Trigonal ZrTa2C2Si from first principles

The starting structure is that of TaC (Fm-3m), with 1/3 of the C replaced by Si and 1/3 of the Ta replaced by Zr in one ordered arrangement.

How was it computed?
The geometry is from PBEsol (VASP, 520 eV cutoff) under symmetry constraints. Values from the machine-learned potential MACE-MPA-0 follow a separate relaxation.

Computing times, on virtual CPUs of a shared server
Method | k-points | Work | Runs | Total CPU time
PBEsol (VASP) | 14×14×4 | 5 cells of 6 atoms, relaxed | 32 | 27 min
r2SCAN (VASP) | 14×14×4 | 2 cells of 6 atoms, fixed geometry | 7 | 12 min
MACE-MPA-0 | n/a | 5 cells of 6 atoms, relaxed, some with phonons and elastic constants | 126 | 1 min
This crystal was computed as one of a series. A total includes any relaxation, mostly from another method's geometry, and further runs for band edges, spin states, other properties or references, whose cells and meshes can differ.

A machine-learned potential finds that this structure, once disturbed, distorts and gains at least 26 meV per atom. The density of states is a broadened average over interpolated bands, and can be 20% or more from the value at the Fermi level itself. The formation energy's elemental references include diamond-cubic C.

Where are the atoms?
Trigonal, P-3m1 (No. 164), with a = 3.174 Å, c = 9.269 Å
C 2d (2/3, 1/3, 0.156)
Si 1b (0, 0, 1/2)
Zr 1a (0, 0, 0)
Ta 2d (1/3, 2/3, 0.277)

What does the calculation predict?
Method | Formation energy (eV/atom) | Volume per atom (Å³) | Bulk modulus (GPa) | Density of states at E_F (states/eV per atom)
PBEsol | −0.620 | 13.48 | n/a | 0.60
MACE-MPA-0 | −0.584 | 13.84 | 199 | n/a

It has no band gap in PBEsol, and the states at the Fermi level are mainly Ta d.

What is known of its stability?
At 0 K, MACE-MPA-0 finds it unstable, with imaginary vibration in a supercell of 24 atoms (down to 160i cm⁻¹).